Computed properties of ScSn2 (Fd-3m)

This crystal was derived from ScAl2 (Fd-3m) by replacing Al by Sn.

Method
We optimised the atoms and lattice with plane-wave r2SCAN in VASP, keeping the symmetry. For comparison we relaxed it with PBEsol (VASP) and the machine-learned potential PET-MAD-S 1.6.

Computing times, on virtual CPUs of a shared server
Method | k-points | One run
r2SCAN (VASP) | 9×9×9 | not given
r2SCAN (GPAW) | 9×9×9 | 1.9 min on 6 CPUs
PBEsol (VASP) | 9×9×9 | not given
LAK (VASP) | 9×9×9 | not given
PET-MAD-S 1.6 | n/a | under 1 s on 1 CPU
One run is the wall time to compute the 6-atom cell from scratch, at fixed geometry with those k-points, plus any analysis of its bands, orbitals and charges, which differs between methods.

A machine-learned potential finds that this structure, once disturbed, distorts and gains at least 347 meV per atom. The density of states is a broadened average over interpolated bands, and can be 20% or more from the value at the Fermi level itself.

Structure
The crystal is cubic, Fd-3m (No. 227, origin choice 1), with a = 8.516 Å. Its sites are Sn 16c (0.125, 0.125, 0.125); Sc 8b (0, 0, 1/2).

Stability
At 0 K, PBEsol finds it unstable, with imaginary vibration at the zone centre (down to 66i cm⁻¹). In r2SCAN it is unstable against its elements.

Properties
Property | Method and value
Formation energy (eV/atom) | r2SCAN gives 0.063, PBEsol gives −0.053, PET-MAD-S 1.6 gives 0.051
Volume per atom (Å³) | r2SCAN gives 25.73, PBEsol gives 25.19, PET-MAD-S 1.6 gives 25.33
Density of states at E_F (states/eV per atom) | r2SCAN gives 1.17, PBEsol gives 1.21
Highest phonon at Γ (cm⁻¹) | PBEsol gives 215, PET-MAD-S 1.6 gives 203

It has no band gap in r2SCAN, and the states at the Fermi level are mainly Sc d.

Experiment
A sample of this composition has been made, with a cell that fits I41/amd (Pani et al., 1995).